Relaxed structures: V3S4

A uniaxial stress strained V3S4 along [11-20]. Positive strain is tensile. The atoms and the rest of the lattice relaxed, so that the only stress is the imposed one.

V3S4 (P63/m), relaxed in WC (SIESTA):
{"group": "P6_3/m", "cell": {"a": 9.025, "c": 3.212}, "sites": [["S", "2c", "1/3", "2/3", 0.25], ["S", "6h", 0.0535, 0.3452, 0.75], ["V", "6h", 0.1176, 0.6292, 0.75]]}

V3S4 (P63/m), -0.8% uniaxial strain along [11-20], relaxed in r2SCAN (VASP):
{"group": "P2_1/m", "cell": {"a": 9.001, "b": 3.249, "c": 9.073, "beta": 119.73}, "sites": [["S", "2e", 0.0508, 0.25, 0.7054], ["S", "2e", 0.2948, 0.25, 0.3472], ["S", "2e", 0.3333, 0.75, 0.6676], ["S", "2e", 0.3446, 0.75, 0.0515], ["V", "2e", 0.1165, 0.25, 0.4887], ["V", "2e", 0.3723, 0.25, 0.8845], ["V", "2e", 0.4891, 0.75, 0.372]]}

V3S4 (P63/m), -0.8% uniaxial strain along [11-20], relaxed in PBE (VASP):
{"group": "P2_1/m", "cell": {"a": 9.018, "b": 3.25, "c": 9.088, "beta": 119.74}, "sites": [["S", "2e", 0.0508, 0.25, 0.7053], ["S", "2e", 0.2947, 0.25, 0.3472], ["S", "2e", 0.3333, 0.75, 0.6676], ["S", "2e", 0.3449, 0.75, 0.0517], ["V", "2e", 0.1188, 0.25, 0.4893], ["V", "2e", 0.3705, 0.25, 0.8821], ["V", "2e", 0.4896, 0.75, 0.3705]]}

V3S4 (P63/m), -0.8% uniaxial strain along [11-20], relaxed in WC (SIESTA):
{"group": "P2_1/m", "cell": {"a": 8.956, "b": 3.218, "c": 9.02, "beta": 119.76}, "sites": [["S", "2e", 0.0523, 0.25, 0.7082], ["S", "2e", 0.2919, 0.25, 0.3458], ["S", "2e", 0.3332, 0.75, 0.6675], ["S", "2e", 0.3436, 0.75, 0.0532], ["V", "2e", 0.118, 0.25, 0.4887], ["V", "2e", 0.3706, 0.25, 0.8828], ["V", "2e", 0.4889, 0.75, 0.3705]]}

V3S4 (P63/m), +0.8% uniaxial strain along [11-20], relaxed in r2SCAN (VASP):
{"group": "P2_1/m", "cell": {"a": 9.076, "b": 3.239, "c": 9.076, "beta": 119.49}, "sites": [["S", "2e", 0.0512, 0.75, 0.7057], ["S", "2e", 0.2959, 0.75, 0.348], ["S", "2e", 0.3325, 0.25, 0.6668], ["S", "2e", 0.3471, 0.25, 0.0528], ["V", "2e", 0.1151, 0.75, 0.4879], ["V", "2e", 0.3728, 0.75, 0.8845], ["V", "2e", 0.4891, 0.25, 0.3725]]}

V3S4 (P63/m), +0.8% uniaxial strain along [11-20], relaxed in PBE (VASP):
{"group": "P2_1/m", "cell": {"a": 9.094, "b": 3.239, "c": 9.095, "beta": 119.5}, "sites": [["S", "2e", 0.0513, 0.75, 0.7055], ["S", "2e", 0.2959, 0.75, 0.3482], ["S", "2e", 0.3324, 0.25, 0.6667], ["S", "2e", 0.3475, 0.25, 0.053], ["V", "2e", 0.1177, 0.75, 0.4886], ["V", "2e", 0.3709, 0.75, 0.8821], ["V", "2e", 0.4897, 0.25, 0.3709]]}

V3S4 (P63/m), +0.8% uniaxial strain along [11-20], relaxed in WC (SIESTA):
{"group": "P2_1/m", "cell": {"a": 9.029, "b": 3.205, "c": 9.03, "beta": 119.48}, "sites": [["S", "2e", 0.0549, 0.25, 0.3463], ["S", "2e", 0.2915, 0.25, 0.9469], ["S", "2e", 0.3334, 0.75, 0.6677], ["S", "2e", 0.347, 0.75, 0.2931], ["V", "2e", 0.1171, 0.25, 0.629], ["V", "2e", 0.371, 0.25, 0.4891], ["V", "2e", 0.4878, 0.75, 0.1168]]}

V3S4 (P63/m), +1.6% uniaxial strain along [11-20], relaxed in r2SCAN (VASP):
{"group": "P2_1/m", "cell": {"a": 9.077, "b": 3.234, "c": 9.079, "beta": 118.97}, "sites": [["S", "2e", 0.0506, 0.75, 0.7059], ["S", "2e", 0.2973, 0.75, 0.3497], ["S", "2e", 0.3317, 0.25, 0.667], ["S", "2e", 0.3478, 0.25, 0.0538], ["V", "2e", 0.1142, 0.75, 0.4874], ["V", "2e", 0.3732, 0.75, 0.8852], ["V", "2e", 0.4898, 0.25, 0.3726]]}

V3S4 (P63/m), +1.6% uniaxial strain along [11-20], relaxed in PBE (VASP):
{"group": "P2_1/m", "cell": {"a": 9.097, "b": 3.234, "c": 9.099, "beta": 118.99}, "sites": [["S", "2e", 0.0506, 0.75, 0.7055], ["S", "2e", 0.2973, 0.75, 0.3498], ["S", "2e", 0.3316, 0.25, 0.6668], ["S", "2e", 0.3483, 0.25, 0.0541], ["V", "2e", 0.117, 0.75, 0.4882], ["V", "2e", 0.3712, 0.75, 0.8828], ["V", "2e", 0.4904, 0.25, 0.371]]}

V3S4 (P63/m), +1.6% uniaxial strain along [11-20], relaxed in WC (SIESTA):
{"group": "P2_1/m", "cell": {"a": 9.033, "b": 3.198, "c": 9.035, "beta": 118.98}, "sites": [["S", "2e", 0.0561, 0.25, 0.3474], ["S", "2e", 0.2914, 0.25, 0.9474], ["S", "2e", 0.3334, 0.75, 0.6686], ["S", "2e", 0.3486, 0.75, 0.2945], ["V", "2e", 0.1166, 0.25, 0.6289], ["V", "2e", 0.3711, 0.25, 0.4897], ["V", "2e", 0.4873, 0.75, 0.1161]]}

V3S4 (P63/m), +1.6% uniaxial strain along [11-20], other dimensions held, relaxed in r2SCAN (VASP):
{"group": "P2_1/m", "cell": {"a": 9.11, "b": 3.245, "c": 9.11, "beta": 119.21}, "sites": [["S", "2e", 0.0531, 0.25, 0.3484], ["S", "2e", 0.2953, 0.25, 0.9495], ["S", "2e", 0.3331, 0.75, 0.6679], ["S", "2e", 0.3498, 0.75, 0.2977], ["V", "2e", 0.1153, 0.25, 0.627], ["V", "2e", 0.3727, 0.25, 0.4896], ["V", "2e", 0.4878, 0.75, 0.1147]]}

V3S4 (P63/m), +1.6% uniaxial strain along [11-20], other dimensions held, relaxed in PBE (VASP):
{"group": "P2_1/m", "cell": {"a": 9.127, "b": 3.244, "c": 9.127, "beta": 119.21}, "sites": [["S", "2e", 0.0534, 0.25, 0.3487], ["S", "2e", 0.2956, 0.25, 0.9494], ["S", "2e", 0.3332, 0.75, 0.668], ["S", "2e", 0.3499, 0.75, 0.2977], ["V", "2e", 0.1176, 0.25, 0.6289], ["V", "2e", 0.371, 0.25, 0.4902], ["V", "2e", 0.4885, 0.75, 0.1174]]}

V3S4 (P63/m), +1.6% uniaxial strain along [11-20], other dimensions held, relaxed in WC (SIESTA):
{"group": "P2_1/m", "cell": {"a": 9.065, "b": 3.21, "c": 9.065, "beta": 119.21}, "sites": [["S", "2e", 0.0553, 0.25, 0.3478], ["S", "2e", 0.2926, 0.25, 0.9474], ["S", "2e", 0.3334, 0.75, 0.6682], ["S", "2e", 0.3488, 0.75, 0.2949], ["V", "2e", 0.1169, 0.25, 0.629], ["V", "2e", 0.371, 0.25, 0.4895], ["V", "2e", 0.4877, 0.75, 0.1166]]}
